Relaxed structures from a DFT study of interstitial P in GeO2 (P3121)

They can include metastable forms and reference structures, such as a clean host or a free molecule. Learned potentials proposed many of the starting structures, and made any amorphous part.

A periodic cell (Ge24O48P, charge -1), relaxed in r2SCAN:
73
Lattice="-4.9875 -8.6387 0 -9.9751 0 0 0 0 -11.3487" pbc="T T T"
Ge -8.585 -6.248 -11.17
O -9.478 -4.685 -11.07
O -4.158 -4.577 -10.984
O -6.795 -0.235 -10.954
O -1.662 -0.353 -10.859
O -9.047 -7.755 -10.292
O -6.113 -2.773 -10.003
O -13.725 -7.146 -9.932
O -11.298 -2.948 -9.949
Ge -5.217 -4.274 -9.572
Ge -12.698 -8.508 -9.486
Ge -10.213 -4.271 -9.519
Ge -2.8 -0.075 -9.515
O -8.032 -5.767 -9.363
O -11.196 -5.618 -8.955
O -3.747 -1.465 -9.009
O -8.787 -1.171 -8.985
P -6.975 -5.091 -8.462
O -6.789 -8.378 -8.084
O -11.663 -8.217 -8.085
O -4.161 -4.032 -8.123
O -9.301 -3.755 -8.089
Ge -11.029 -6.661 -7.552
Ge -3.561 -2.478 -7.588
Ge -8.612 -2.219 -7.58
Ge -6.071 -6.875 -7.424
O -6.934 -2.441 -7.101
O -9.373 -6.946 -7.032
O -1.9 -2.7 -7.049
O -4.387 -7.227 -6.938
O -11.908 -5.982 -6.176
O -4.384 -1.759 -6.187
O -9.417 -1.648 -6.123
O -6.821 -6.495 -5.805
Ge -13.558 -6.32 -5.656
Ge -11.086 -1.968 -5.659
Ge -6.057 -1.906 -5.673
Ge -8.548 -6.38 -5.569
O -9.112 -4.752 -5.185
O -4.345 -4.782 -5.238
O -1.759 -0.43 -5.147
O -6.645 -0.332 -5.147
O -11.21 -3.042 -4.269
O -6.284 -3.017 -4.313
O -8.915 -7.438 -4.2
O -13.629 -7.239 -4.154
Ge -5.274 -4.367 -3.79
Ge -10.13 -4.343 -3.796
Ge -2.762 -0.042 -3.751
Ge -12.61 -8.601 -3.718
O -3.741 -1.443 -3.352
O -11.178 -5.66 -3.303
O -8.711 -1.266 -3.267
O -6.363 -5.601 -3.17
O -6.727 -8.287 -2.368
O -4.192 -4.012 -2.434
O -9.095 -3.928 -2.439
O -11.552 -8.274 -2.349
Ge -10.932 -6.683 -1.878
Ge -8.53 -2.364 -1.895
Ge -3.567 -2.45 -1.918
Ge -6.148 -6.716 -1.81
O -4.449 -6.963 -1.39
O -9.255 -6.792 -1.426
O -1.892 -2.657 -1.421
O -6.847 -2.544 -1.422
O -4.355 -1.592 -0.596
O -11.876 -6.007 -0.546
O -9.382 -1.719 -0.493
O -6.881 -6.071 -0.347
Ge -3.573 -6.186 -0.068
Ge -6.024 -1.754 -0.063
Ge -11.066 -1.929 -0.019

A periodic cell (Ge24O48P, charge +1), relaxed in r2SCAN:
73
Lattice="-4.9875 -8.6387 0 -9.9751 0 0 0 0 -11.3487" pbc="T T T"
Ge -6.162 -1.843 -11.292
Ge -3.793 -6.266 -11.011
O -8.837 -4.492 -11.014
O -1.83 -0.23 -10.956
O -6.944 -0.344 -10.781
O -4.425 -4.646 -10.741
P -11.525 -5.952 -10.397
O -11.209 -2.83 -10.079
O -8.693 -7.125 -10.022
O -14.145 -7.535 -9.804
Ge -10.114 -4.18 -9.799
O -6.376 -2.839 -9.848
Ge -7.786 -8.553 -9.512
Ge -5.417 -4.216 -9.351
Ge -8.011 -0.196 -9.372
O -11.476 -6.832 -9.136
O -8.962 -1.637 -9.037
O -3.882 -1.215 -9.021
O -6.436 -5.561 -8.876
O -6.787 -8.254 -8.088
O -9.468 -4.137 -8.145
O -4.301 -3.876 -8.034
O -7.159 -0.141 -7.781
Ge -8.783 -2.595 -7.552
Ge -3.715 -2.272 -7.605
Ge -6.242 -6.684 -7.525
Ge -11.317 -7.292 -7.336
O -2.059 -2.527 -7.094
O -9.601 -7.197 -7.008
O -7.131 -2.852 -6.974
O -4.601 -6.916 -6.947
O -12.05 -6.057 -6.33
O -4.626 -1.602 -6.261
O -7.143 -6.025 -6.165
O -9.528 -1.78 -6.174
Ge -8.805 -6.288 -5.695
Ge -6.274 -1.913 -5.739
Ge -1.243 -1.861 -5.686
Ge -3.708 -6.147 -5.641
O -9.465 -4.703 -5.303
O -6.746 -0.249 -5.271
O -4.25 -4.541 -5.189
O -1.843 -0.272 -5.224
O -11.392 -2.914 -4.267
O -8.861 -7.238 -4.195
O -13.652 -7.116 -4.16
O -6.33 -2.851 -4.237
Ge -12.597 -8.47 -3.772
Ge -10.274 -4.191 -3.816
Ge -5.252 -4.162 -3.771
Ge -7.665 -8.48 -3.723
O -6.162 -5.588 -3.284
O -8.658 -1.15 -3.31
O -3.779 -1.103 -3.192
O -11.174 -5.549 -3.11
O -11.417 -8.243 -2.454
O -6.415 -8.208 -2.495
O -9.155 -3.795 -2.519
O -4.27 -3.788 -2.362
Ge -10.483 -6.807 -2.102
Ge -5.811 -6.649 -1.917
Ge -8.541 -2.254 -1.944
Ge -3.659 -2.228 -1.848
O -8.775 -6.844 -1.674
O -6.911 -2.561 -1.371
O -1.978 -2.531 -1.426
O -4.132 -6.804 -1.322
O -9.42 -1.524 -0.596
O -6.559 -6.039 -0.425
O -4.492 -1.553 -0.433
O -10.799 -6.468 -0.304
Ge -8.281 -6.136 -0.088
Ge -1.114 -1.744 -0.11

A periodic cell (Ge24O48P, charge +3), relaxed in r2SCAN:
73
Lattice="-4.9875 -8.6387 0 -9.9751 0 0 0 0 -11.3487" pbc="T T T"
Ge -8.687 -6.294 -11.299
Ge -11.14 -2.125 -11.192
Ge -6.102 -1.957 -11.192
O -9.496 -4.794 -10.9
O -1.905 -0.551 -10.946
O -4.3 -4.139 -10.827
O -6.728 -0.377 -10.746
O -13.724 -7.466 -10.374
O -8.872 -7.387 -9.937
O -11.311 -3.085 -9.751
O -6.369 -2.941 -9.756
Ge -2.815 -0.072 -9.484
Ge -7.839 -0.069 -9.398
Ge -10.261 -4.443 -9.333
Ge -5.273 -4.267 -9.332
O -6.215 -5.697 -8.963
O -3.817 -1.417 -8.956
O -11.327 -5.758 -8.892
O -8.862 -1.417 -8.939
O -6.725 -8.322 -8.137
O -11.901 -8.32 -7.968
O -9.14 -4.085 -8.025
O -4.205 -4.017 -7.959
Ge -6.108 -6.777 -7.567
Ge -11.186 -6.794 -7.48
Ge -8.569 -2.479 -7.537
Ge -3.561 -2.432 -7.532
O -9.506 -7.068 -6.979
O -4.451 -7.014 -7.016
O -6.904 -2.769 -7.025
O -1.887 -2.652 -7.034
O -11.943 -6.061 -6.069
O -6.944 -6.149 -6.12
O -9.36 -1.76 -6.123
O -4.376 -1.728 -6.129
Ge -8.641 -6.213 -5.73
Ge -6.062 -1.955 -5.709
Ge -11.05 -1.892 -5.68
Ge -13.619 -6.323 -5.604
O -6.766 -0.391 -5.321
O -9.136 -4.622 -5.205
O -1.681 -0.276 -5.235
O -4.253 -4.747 -5.074
O -13.719 -7.342 -4.155
O -8.814 -7.291 -4.16
O -11.224 -2.864 -4.193
O -6.169 -2.854 -4.162
Ge -7.523 -8.562 -3.762
Ge -5.316 -4.317 -3.768
Ge -10.145 -4.191 -3.817
Ge -7.67 -0.078 -3.843
O -11.077 -5.635 -3.352
O -3.576 -1.262 -3.268
O -6.413 -5.532 -3.16
O -8.689 -1.34 -3.197
Ge -10.219 -7.059 -2.816
O -11.337 -8.379 -2.672
O -6.504 -8.189 -2.372
O -9.163 -3.973 -2.374
O -4.228 -3.883 -2.291
Ge -8.546 -2.427 -1.817
Ge -3.678 -2.191 -1.817
Ge -6.225 -6.565 -1.743
O -9.105 -7.076 -1.49
O -4.498 -6.366 -1.206
O -6.914 -2.691 -1.236
O -2.269 -3.089 -1.044
Ge -3.412 -4.789 -0.806
O -12.234 -6.16 -0.666
P -13.264 -7.472 -0.576
O -9.584 -1.767 -0.54
O -4.547 -1.433 -0.53
O -6.98 -5.97 -0.294

A periodic cell (Ge24O48P, charge +5), relaxed in r2SCAN:
73
Lattice="-4.9875 -8.6387 0 -9.9751 0 0 0 0 -11.3487" pbc="T T T"
Ge -5.868 -1.722 -11.341
P -11.009 -7.038 -11.168
O -8.557 -4.68 -10.821
O -11.45 -8.57 -10.741
O -4.119 -4.688 -10.742
O -1.508 -0.595 -10.728
Ge -7.471 -6.01 -10.501
O -11.163 -3.418 -10.286
O -14.044 -7.421 -9.989
O -6.204 -2.795 -9.987
O -8.36 -7.389 -9.943
O -10.666 -6.263 -9.891
Ge -9.966 -4.541 -9.742
Ge -5.179 -4.145 -9.45
Ge -2.576 -0.241 -9.405
Ge -8.013 -0.002 -9.341
O -8.786 -1.539 -9.103
O -6.38 -5.546 -9.047
O -3.818 -1.387 -8.959
O -11.807 -8.366 -8.106
O -9.408 -4.168 -8.109
O -6.622 -8.347 -7.994
O -4.416 -3.919 -7.907
Ge -8.791 -2.566 -7.62
Ge -6.261 -6.708 -7.53
Ge -3.753 -2.339 -7.464
O -4.567 -6.676 -7.128
O -7.131 -2.788 -7.065
O -2.088 -2.569 -6.999
O -9.644 -7.256 -6.654
Ge -11.369 -7.565 -6.635
O -9.542 -1.639 -6.314
O -7.162 -5.999 -6.195
O -4.694 -1.549 -6.198
O -12.088 -6.089 -6.04
Ge -3.844 -6.018 -5.656
Ge -6.317 -2.009 -5.726
Ge -1.215 -1.774 -5.702
Ge -8.791 -6.157 -5.576
O -6.935 -0.258 -5.423
O -9.326 -4.553 -5.207
O -1.919 -0.198 -5.209
O -4.383 -4.446 -5.122
O -14.05 -7.209 -4.348
O -6.469 -2.82 -4.18
O -11.267 -2.729 -4.214
Ge -12.899 -8.429 -3.873
O -8.964 -7.183 -3.915
Ge -5.381 -4.132 -3.683
Ge -10.171 -4.002 -3.736
Ge -2.814 -0.033 -3.715
O -6.404 -5.528 -3.278
O -3.888 -1.322 -3.263
O -8.788 -1.177 -3.326
O -11.101 -5.404 -3.146
O -11.528 -8.199 -2.788
Ge -10.382 -6.902 -2.686
O -8.987 -3.792 -2.448
O -6.908 -8.187 -2.287
O -4.384 -3.869 -2.251
Ge -5.973 -6.729 -2.078
Ge -3.541 -2.37 -1.865
Ge -8.42 -2.213 -1.929
O -4.283 -7.01 -1.668
O -1.834 -2.609 -1.545
O -6.726 -2.165 -1.441
O -9.899 -7.105 -0.911
O -12.183 -6.369 -0.475
O -9.273 -1.686 -0.49
O -6.205 -6.15 -0.355
O -4.193 -1.538 -0.418
Ge -3.996 -6.324 -0.052
Ge -10.94 -2.091 -0.095

A periodic cell (Ge24O48P, atomic moments summing to 0.6 μB), relaxed in r2SCAN:
73
Lattice="-4.9875 -8.6387 0 -9.9751 0 0 0 0 -11.3487" pbc="T T T"
Ge -6.143 -1.85 -11.268
Ge -3.802 -6.402 -11.126
O -8.742 -4.426 -10.964
O -1.865 -0.264 -10.992
O -4.525 -4.782 -10.834
O -6.874 -0.327 -10.769
P -11.672 -5.693 -10.411
O -8.749 -7.159 -10.039
O -11.058 -2.769 -9.966
O -14.226 -7.609 -9.839
O -6.315 -2.848 -9.825
Ge -10.022 -4.21 -9.687
Ge -7.797 -8.555 -9.542
Ge -5.39 -4.276 -9.404
Ge -7.947 -0.105 -9.364
O -11.642 -6.728 -9.193
O -8.815 -1.598 -9.006
O -3.862 -1.235 -9.02
O -6.464 -5.55 -8.852
O -6.799 -8.263 -8.11
O -4.249 -3.915 -8.097
O -9.33 -4.068 -8.038
O -7.086 -0.049 -7.766
Ge -3.678 -2.316 -7.628
Ge -6.233 -6.703 -7.541
Ge -8.67 -2.514 -7.506
Ge -11.302 -7.137 -7.445
O -9.588 -7.07 -7.091
O -2.021 -2.587 -7.107
O -4.576 -6.921 -6.991
O -7.036 -2.793 -6.898
O -12.036 -6.003 -6.317
O -9.495 -1.696 -6.166
O -4.527 -1.625 -6.241
O -7.102 -6.068 -6.143
Ge -8.784 -6.271 -5.714
Ge -3.702 -6.163 -5.663
Ge -6.168 -1.88 -5.663
Ge -1.211 -1.869 -5.721
O -9.387 -4.683 -5.252
O -1.887 -0.308 -5.277
O -4.284 -4.579 -5.186
O -6.668 -0.244 -5.178
O -8.933 -7.306 -4.277
O -11.351 -2.896 -4.277
O -13.683 -7.162 -4.205
O -6.266 -2.844 -4.181
Ge -7.761 -8.556 -3.794
Ge -10.264 -4.187 -3.8
Ge -12.619 -8.485 -3.74
Ge -5.255 -4.212 -3.741
O -6.252 -5.589 -3.294
O -8.655 -1.194 -3.307
O -11.22 -5.534 -3.151
O -3.809 -1.218 -3.222
O -6.543 -8.262 -2.554
O -9.177 -3.81 -2.468
O -11.521 -8.183 -2.366
O -4.228 -3.87 -2.354
Ge -10.597 -6.735 -2.026
Ge -5.968 -6.705 -1.946
Ge -8.537 -2.268 -1.913
Ge -3.634 -2.299 -1.836
O -8.869 -6.831 -1.698
O -4.293 -6.931 -1.418
O -6.9 -2.56 -1.353
O -1.963 -2.601 -1.361
O -9.419 -1.495 -0.6
O -6.681 -6.102 -0.45
O -4.475 -1.598 -0.443
O -10.778 -6.229 -0.274
Ge -8.41 -6.113 -0.093
Ge -1.089 -1.78 -0.057

A periodic cell (Ge24O48P, charge +2, atomic moments summing to 0.8 μB), relaxed in r2SCAN:
73
Lattice="-4.9875 -8.6387 0 -9.9751 0 0 0 0 -11.3487" pbc="T T T"
Ge -8.607 -6.295 -11.275
Ge -11.061 -1.961 -11.25
Ge -6.038 -2.043 -11.229
O -9.434 -4.796 -10.91
O -4.091 -4.515 -10.789
O -1.725 -0.384 -10.807
O -6.666 -0.5 -10.683
O -13.746 -7.623 -10.416
O -8.801 -7.348 -9.887
O -11.333 -3.06 -9.902
O -6.286 -3.135 -9.879
Ge -10.3 -4.4 -9.411
Ge -5.173 -4.424 -9.402
Ge -7.823 -0.143 -9.4
Ge -2.775 -0.055 -9.414
O -11.354 -5.728 -8.953
O -3.812 -1.41 -8.981
O -6.186 -5.789 -8.949
O -8.901 -1.428 -8.906
O -11.935 -8.266 -7.982
O -6.809 -8.331 -7.972
O -9.266 -4.067 -8.022
O -4.221 -4.039 -7.965
Ge -3.621 -2.437 -7.556
Ge -6.161 -6.77 -7.483
Ge -11.222 -6.732 -7.514
Ge -8.673 -2.488 -7.5
O -6.989 -2.762 -7.062
O -9.566 -7.034 -6.953
O -1.949 -2.607 -7.033
O -4.512 -7.012 -6.925
O -4.462 -1.722 -6.176
O -7.031 -6.073 -6.095
O -11.983 -5.992 -6.106
O -9.45 -1.738 -6.098
Ge -8.726 -6.181 -5.679
Ge -6.145 -1.956 -5.745
Ge -1.172 -1.849 -5.656
Ge -3.666 -6.248 -5.581
O -6.885 -0.399 -5.394
O -9.265 -4.587 -5.206
O -1.774 -0.239 -5.189
O -4.286 -4.671 -5.096
O -11.32 -2.851 -4.192
O -6.279 -2.857 -4.215
O -13.694 -7.263 -4.127
O -8.872 -7.191 -4.095
Ge -7.698 -0.052 -3.877
Ge -10.207 -4.139 -3.778
Ge -7.627 -8.504 -3.716
Ge -5.287 -4.212 -3.735
O -11.138 -5.569 -3.247
O -6.318 -5.506 -3.154
O -8.735 -1.284 -3.195
O -3.73 -1.153 -3.241
O -11.312 -8.422 -2.764
Ge -10.325 -7.003 -2.672
O -6.554 -8.158 -2.361
O -9.152 -3.909 -2.392
O -4.209 -3.803 -2.332
Ge -6.117 -6.56 -1.764
Ge -8.512 -2.371 -1.82
Ge -3.588 -2.181 -1.841
O -9.153 -7.112 -1.414
O -4.375 -6.535 -1.275
O -6.848 -2.647 -1.337
O -1.955 -2.618 -1.322
Ge -3.127 -5.006 -0.823
O -12.093 -6.642 -0.711
P -13.276 -7.725 -0.614
O -9.388 -1.792 -0.397
O -4.421 -1.595 -0.427
O -6.918 -5.954 -0.335

A periodic cell (Ge24O48P, charge +4, atomic moments summing to 0.8 μB), relaxed in r2SCAN:
73
Lattice="-4.9875 -8.6387 0 -9.9751 0 0 0 0 -11.3487" pbc="T T T"
P -4.917 -8.501 -11.339
Ge -8.639 -6.134 -11.328
O -1.41 -0.202 -10.962
O -9.216 -4.525 -10.877
O -6.724 -0.458 -10.919
O -4.09 -4.687 -10.744
Ge -12.811 -5.925 -10.641
O -14.068 -8.013 -10.123
O -9.097 -7.182 -9.967
O -11.351 -2.942 -9.957
O -6.192 -2.925 -9.954
Ge -10.212 -4.205 -9.472
Ge -7.698 -0.434 -9.459
Ge -5.209 -4.27 -9.427
O -11.399 -5.564 -9.111
O -6.278 -5.587 -8.974
O -8.682 -1.758 -8.93
O -4.077 -1.114 -8.686
Ge -8.501 -8.105 -8.63
O -11.853 -8.263 -8.151
O -6.864 -8.114 -8.047
O -4.182 -3.925 -8.035
O -9.356 -4.146 -7.947
Ge -11.242 -6.69 -7.696
Ge -6.082 -6.604 -7.551
Ge -3.654 -2.36 -7.467
Ge -8.617 -2.634 -7.382
O -9.475 -7.05 -7.293
O -4.405 -6.897 -7.128
O -1.941 -2.51 -7.124
O -6.932 -2.797 -6.899
O -11.903 -5.994 -6.244
O -6.984 -5.963 -6.178
O -9.413 -1.73 -6.109
O -4.442 -1.829 -5.971
Ge -8.648 -6.275 -5.759
Ge -3.612 -6.203 -5.706
Ge -1.146 -1.872 -5.682
Ge -6.136 -1.95 -5.578
O -9.331 -4.705 -5.407
O -4.346 -4.661 -5.244
O -6.658 -0.332 -5.168
O -1.808 -0.312 -5.213
O -8.95 -7.352 -4.413
O -13.735 -7.212 -4.267
O -11.299 -2.951 -4.295
O -6.402 -3.057 -4.085
Ge -10.227 -4.287 -3.927
Ge -2.911 -0.028 -3.866
Ge -12.641 -8.493 -3.782
Ge -5.166 -4.41 -3.716
O -11.23 -5.616 -3.406
O -3.917 -1.38 -3.348
O -8.571 -1.291 -3.303
O -6.225 -5.718 -3.235
Ge -7.774 -2.736 -2.752
O -8.966 -4.005 -2.693
O -6.985 -8.296 -2.397
O -4.114 -4.023 -2.385
O -11.729 -8.132 -2.317
Ge -3.544 -2.411 -1.969
Ge -6.322 -6.779 -1.856
Ge -11.019 -6.568 -1.945
O -1.83 -2.587 -1.547
O -9.36 -6.828 -1.427
O -6.706 -2.84 -1.401
O -4.775 -7.424 -1.07
O -11.783 -5.603 -0.666
O -4.251 -1.748 -0.484
O -6.942 -5.998 -0.41
O -9.477 -1.303 -0.419
Ge -5.944 -1.971 -0.066
Ge -1.193 -1.999 -0.059

A periodic cell (Ge24O48P, charge +5), relaxed in r2SCAN:
73
Lattice="-4.9875 -8.6387 0 -9.9751 0 0 0 0 -11.3487" pbc="T T T"
O -4.201 -4.034 -11.294
Ge -8.631 -6.557 -11.225
O -11.793 -8.592 -10.904
O -9.293 -4.987 -10.869
O -1.715 -0.578 -10.937
Ge -4.796 -2.719 -10.337
O -11.251 -3.127 -10.008
O -4.095 -6.327 -9.757
O -8.521 -7.516 -9.691
O -6.375 -2.464 -9.714
Ge -10.258 -4.478 -9.474
Ge -2.634 -0.431 -9.49
Ge -7.077 -0.83 -9.39
O -3.689 -1.907 -9.09
O -11.23 -5.862 -8.962
O -8.708 -1.214 -8.876
O -6.286 -5.939 -8.667
P -4.756 -5.782 -8.497
O -4.444 -4.245 -8.39
O -11.188 -8.61 -8.093
O -9.261 -4.028 -8.1
O -1.946 -0.02 -7.928
Ge -7.355 -6.964 -7.62
Ge -10.892 -6.944 -7.631
Ge -8.787 -2.422 -7.557
Ge -3.72 -2.87 -7.419
O -4.233 -6.572 -7.309
O -9.141 -6.831 -7.022
O -2.054 -3.02 -6.988
O -7.142 -2.699 -6.999
O -4.595 -1.881 -6.322
O -11.667 -6.309 -6.17
O -9.682 -1.657 -6.249
O -6.914 -6.286 -6.046
Ge -13.361 -6.213 -5.725
Ge -6.243 -2.029 -5.67
Ge -1.31 -2.031 -5.664
Ge -8.524 -6.173 -5.309
O -4.135 -4.663 -5.338
O -2.215 -0.58 -5.259
O -9.208 -4.595 -5.118
O -6.632 -0.402 -5.105
O -13.71 -7.255 -4.355
O -6.292 -3.097 -4.277
O -11.312 -2.953 -4.162
O -8.85 -7.289 -4.011
Ge -5.181 -4.393 -3.887
Ge -7.769 0 -3.84
Ge -10.148 -4.164 -3.676
Ge -2.846 -0.08 -3.7
O -6.222 -5.715 -3.368
O -8.83 -1.254 -3.271
O -11.114 -5.585 -3.227
O -4.019 -1.191 -2.954
O -6.582 -8.395 -2.495
O -4.098 -4.032 -2.537
O -11.783 -8.126 -2.304
O -9.027 -3.91 -2.34
Ge -6.115 -6.788 -1.968
Ge -3.566 -2.508 -1.865
Ge -8.422 -2.318 -1.905
Ge -11.188 -6.47 -1.756
O -6.69 -2.134 -1.558
O -1.888 -2.73 -1.437
O -4.48 -6.802 -1.272
O -9.813 -7.416 -1.002
Ge -5.997 -0.599 -0.989
O -7.098 -6.231 -0.613
O -12.031 -5.728 -0.417
O -9.249 -1.809 -0.431
O -4.459 -1.561 -0.415
Ge -3.773 -5.754 -0.08
Ge -10.925 -2.113 -0.074

A periodic cell (Ge24O48P, charge +5), relaxed in HSE06:
73
Lattice="-4.9875 -8.6387 0 -9.9751 0 0 0 0 -11.3487" pbc="T T T"
P -10.991 -7.056 -11.176
O -8.552 -4.692 -10.781
O -11.436 -8.574 -10.723
O -4.135 -4.735 -10.718
O -1.523 -0.653 -10.678
Ge -7.478 -6.001 -10.475
O -11.149 -3.456 -10.343
O -14.01 -7.45 -10.013
O -8.324 -7.39 -9.952
O -6.168 -2.816 -10.027
O -10.626 -6.261 -9.922
Ge -9.963 -4.531 -9.76
Ge -5.18 -4.152 -9.464
Ge -2.564 -0.218 -9.391
Ge -12.975 -8.629 -9.336
O -8.729 -1.512 -9.088
O -6.378 -5.537 -9.035
O -3.783 -1.342 -8.922
O -9.442 -4.109 -8.151
O -11.834 -8.288 -8.107
O -6.613 -8.299 -8.017
O -4.417 -3.875 -7.959
Ge -8.811 -2.544 -7.636
Ge -6.259 -6.694 -7.518
Ge -3.76 -2.327 -7.48
O -4.599 -6.632 -7.092
O -7.185 -2.776 -7.05
O -2.145 -2.572 -6.949
Ge -11.386 -7.577 -6.62
O -9.686 -7.271 -6.603
O -9.604 -1.668 -6.357
O -7.2 -6.054 -6.209
O -4.737 -1.586 -6.245
O -12.118 -6.133 -6.033
Ge -6.327 -2.031 -5.752
Ge -1.23 -1.82 -5.687
Ge -8.796 -6.196 -5.573
Ge -3.847 -6.044 -5.631
O -6.95 -0.288 -5.445
O -9.308 -4.615 -5.188
O -1.893 -0.259 -5.164
O -4.373 -4.5 -5.085
O -14.009 -7.242 -4.356
O -11.214 -2.788 -4.235
O -6.426 -2.833 -4.228
Ge -12.879 -8.453 -3.893
O -8.93 -7.194 -3.909
Ge -5.368 -4.126 -3.691
Ge -10.13 -4.034 -3.744
Ge -2.756 -0.015 -3.692
O -8.756 -1.161 -3.312
O -6.366 -5.496 -3.241
O -3.835 -1.265 -3.235
O -11.017 -5.419 -3.119
O -11.51 -8.178 -2.858
Ge -10.354 -6.929 -2.701
O -8.97 -3.749 -2.483
O -6.86 -8.126 -2.308
O -4.402 -3.796 -2.282
Ge -5.984 -6.669 -2.031
Ge -3.561 -2.336 -1.873
Ge -8.46 -2.192 -1.925
O -4.318 -6.943 -1.624
O -1.888 -2.569 -1.521
O -6.798 -2.118 -1.406
O -9.903 -7.139 -0.939
O -12.179 -6.394 -0.466
O -9.345 -1.7 -0.525
O -4.246 -1.544 -0.447
O -6.271 -6.123 -0.345
Ge -10.979 -2.101 -0.096
Ge -3.958 -6.334 -0.031
Ge -5.888 -1.736 -0.009

A periodic cell (Ge24O48P, charge +4, net moment 1 μB), relaxed in HSE06:
73
Lattice="-4.9875 -8.6387 0 -9.9751 0 0 0 0 -11.3487" pbc="T T T"
Ge -8.653 -6.178 -11.323
O -1.402 -0.223 -10.952
O -6.717 -0.506 -10.903
O -9.206 -4.595 -10.841
O -4.08 -4.719 -10.692
Ge -12.794 -5.907 -10.629
O -14.046 -8.022 -10.164
O -9.062 -7.238 -9.986
O -6.167 -2.97 -9.989
O -11.272 -2.949 -9.998
Ge -10.172 -4.197 -9.47
Ge -7.685 -0.398 -9.478
Ge -5.193 -4.267 -9.41
O -11.353 -5.53 -9.097
O -6.243 -5.558 -8.933
O -8.62 -1.707 -8.909
Ge -8.51 -8.1 -8.618
O -4.079 -1.083 -8.608
O -11.872 -8.186 -8.208
O -6.896 -8.058 -8.048
O -9.338 -4.071 -7.97
O -4.191 -3.872 -8.045
Ge -11.252 -6.661 -7.705
Ge -6.106 -6.583 -7.54
Ge -8.613 -2.583 -7.393
Ge -3.67 -2.346 -7.435
O -9.504 -7.024 -7.303
O -4.464 -6.885 -7.09
O -1.984 -2.488 -7.088
O -6.974 -2.775 -6.85
O -11.952 -6.013 -6.28
O -7.025 -5.97 -6.195
O -9.451 -1.732 -6.147
O -4.474 -1.889 -5.952
Ge -8.659 -6.295 -5.77
Ge -3.629 -6.232 -5.706
Ge -1.147 -1.889 -5.68
Ge -6.144 -1.971 -5.559
O -9.374 -4.771 -5.415
O -4.336 -4.716 -5.198
O -1.792 -0.358 -5.18
O -6.633 -0.372 -5.14
O -8.919 -7.392 -4.465
O -13.692 -7.258 -4.307
O -11.25 -2.976 -4.324
O -6.372 -3.077 -4.077
Ge -10.208 -4.301 -3.945
Ge -2.89 -0.028 -3.875
Ge -12.615 -8.507 -3.791
Ge -5.137 -4.414 -3.699
O -11.193 -5.594 -3.375
O -3.87 -1.356 -3.329
O -8.509 -1.299 -3.313
O -6.163 -5.701 -3.185
O -8.939 -3.99 -2.76
Ge -7.762 -2.742 -2.766
O -7.004 -8.242 -2.428
O -4.115 -3.96 -2.4
O -11.739 -8.091 -2.348
Ge -3.558 -2.376 -1.962
Ge -6.33 -6.773 -1.854
Ge -11.037 -6.558 -1.946
O -1.875 -2.55 -1.503
O -9.417 -6.821 -1.392
O -6.765 -2.827 -1.384
O -4.808 -7.428 -1.08
O -11.838 -5.633 -0.688
O -4.316 -1.753 -0.518
O -9.482 -1.308 -0.456
O -6.989 -6.041 -0.431
Ge -5.972 -2.003 -0.068
Ge -1.172 -1.992 -0.064
P -4.92 -8.513 -0.008

A periodic cell (Ge24O48P, charge +3), relaxed in HSE06:
73
Lattice="-4.9875 -8.6387 0 -9.9751 0 0 0 0 -11.3487" pbc="T T T"
Ge -8.671 -6.323 -11.302
Ge -11.157 -2.141 -11.197
Ge -6.156 -1.965 -11.195
O -9.442 -4.84 -10.875
O -1.912 -0.598 -10.921
O -4.246 -4.227 -10.772
O -6.71 -0.405 -10.704
O -13.687 -7.456 -10.381
O -8.811 -7.41 -9.966
O -11.25 -3.104 -9.788
O -6.333 -2.972 -9.792
Ge -2.783 -0.076 -9.477
Ge -10.217 -4.439 -9.355
Ge -7.813 -0.038 -9.402
Ge -5.255 -4.257 -9.323
O -11.265 -5.715 -8.861
O -6.168 -5.672 -8.933
O -8.815 -1.365 -8.924
O -3.781 -1.375 -8.913
O -6.697 -8.277 -8.175
O -9.136 -4.015 -8.069
O -11.926 -8.228 -7.992
O -4.224 -3.951 -7.965
Ge -6.106 -6.762 -7.571
Ge -8.586 -2.442 -7.552
Ge -11.197 -6.748 -7.476
Ge -3.589 -2.396 -7.516
O -4.493 -6.982 -6.967
O -6.952 -2.734 -7.012
O -1.947 -2.606 -7.005
O -9.561 -7.063 -6.933
O -9.413 -1.766 -6.166
O -6.987 -6.202 -6.149
O -11.986 -6.05 -6.094
O -4.437 -1.726 -6.147
Ge -8.648 -6.257 -5.724
Ge -6.092 -1.97 -5.713
Ge -11.064 -1.912 -5.678
Ge -13.622 -6.33 -5.595
O -6.817 -0.447 -5.321
O -9.115 -4.682 -5.207
O -1.702 -0.336 -5.177
O -4.243 -4.784 -5.028
O -13.683 -7.354 -4.175
O -11.185 -2.922 -4.243
O -6.13 -2.879 -4.188
O -8.795 -7.323 -4.142
Ge -10.111 -4.216 -3.853
Ge -5.301 -4.318 -3.77
Ge -7.65 -0.069 -3.848
Ge -7.523 -8.591 -3.733
O -11.009 -5.647 -3.38
O -8.653 -1.297 -3.172
O -3.531 -1.276 -3.2
O -6.377 -5.5 -3.131
Ge -10.198 -7.057 -2.822
O -11.301 -8.363 -2.741
O -6.527 -8.142 -2.387
O -9.139 -3.933 -2.447
O -4.238 -3.88 -2.264
Ge -6.211 -6.556 -1.762
Ge -8.58 -2.41 -1.841
Ge -3.694 -2.195 -1.784
O -9.184 -7.087 -1.451
O -4.507 -6.374 -1.202
O -6.995 -2.668 -1.2
O -2.312 -3.071 -1.024
Ge -3.442 -4.778 -0.807
O -12.268 -6.105 -0.676
P -13.261 -7.45 -0.589
O -9.648 -1.815 -0.594
O -4.597 -1.523 -0.517
O -6.999 -6.005 -0.346
